Orthorhombic Nb4CrB6 from first principles

Nb4CrB6 was derived from Ta4VB6 (Cmmm) by replacing Ta by Nb, then replacing V by Cr.

How was it computed?
Structure relaxed by r2SCAN in the program VASP. Relaxed separately: PBEsol (GPAW) and the machine-learned potential PET-OMat-S.

Computing times, on virtual CPUs of a shared Intel Xeon server
Method | k-points | One run
r2SCAN (VASP) | 10×10×10 | not given
PBEsol (GPAW) | 10×10×10 | 17 min on 8 CPUs
MS0 (VASP) | 10×10×10 | not given
RPA@PBEsol (VASP) | n/a | not given
PET-OMat-S | n/a | under 1 s on 1 CPU
One run is the wall time to compute the 11-atom cell from scratch, at fixed geometry with those k-points, plus any analysis of its bands, orbitals and charges, which differs between methods. The RPA's time for a cell covers about twenty starts of its program, on the primitive cell and several k-meshes, which count as one run.

r2SCAN tends to overstate a metal's moments. The density of states is a broadened average over interpolated bands, and can be 20% or more from the value at the Fermi level itself. The spins were started parallel, and another order may lie lower.

Where are the atoms?
The crystal is orthorhombic (Cmmm). Its primitive cell in extended XYZ format, in Å:
11
Lattice="3.1229 0 0 0 0 3.2851 1.5614 -11.2603 0" pbc="T T T"
B 1.561 -5.116 0
B 3.123 -6.144 0
B 1.561 -9.483 1.643
B 3.123 -1.778 1.643
B 1.561 -0.849 1.643
B 3.123 -10.411 1.643
Cr 0 0 0
Nb 1.561 -2.524 0
Nb 3.123 -8.736 0
Nb 1.561 -6.909 1.643
Nb 3.123 -4.351 1.643

What is known of its stability?
At 0 K, PET-OMat-S finds no imaginary vibration in a supercell of 44 atoms. The RPA's numerical error is about 5 meV per atom in a crystal with a clear gap and 15 in one without (40 in a magnetic metal), or at times three times that, so it doesn't resolve smaller differences. Its formation energies count from magnetic elements whose own energies can be 0.1 to 0.2 eV per atom off. In RPA@PBEsol (VASP), at the r2SCAN geometry and so with some strain energy, this crystal's formation energy from the elements is −0.673 eV/atom.

What does the calculation predict?
Property | r2SCAN | PBEsol | PET-OMat-S
Formation energy (eV/atom) | −0.683 | n/a | −0.618
Spin moment per atom (μB) | 0.19 | 0.12 | n/a
Volume per atom (Å³) | 10.50 | 10.23 | 10.55
Bulk modulus (GPa) | n/a | n/a | 265
Density of states within 0.4 eV of E_F (states/eV per atom) | 0.27 | 0.36 | n/a

It has no band gap in r2SCAN, and the states at the Fermi level are mainly Nb d and Cr d.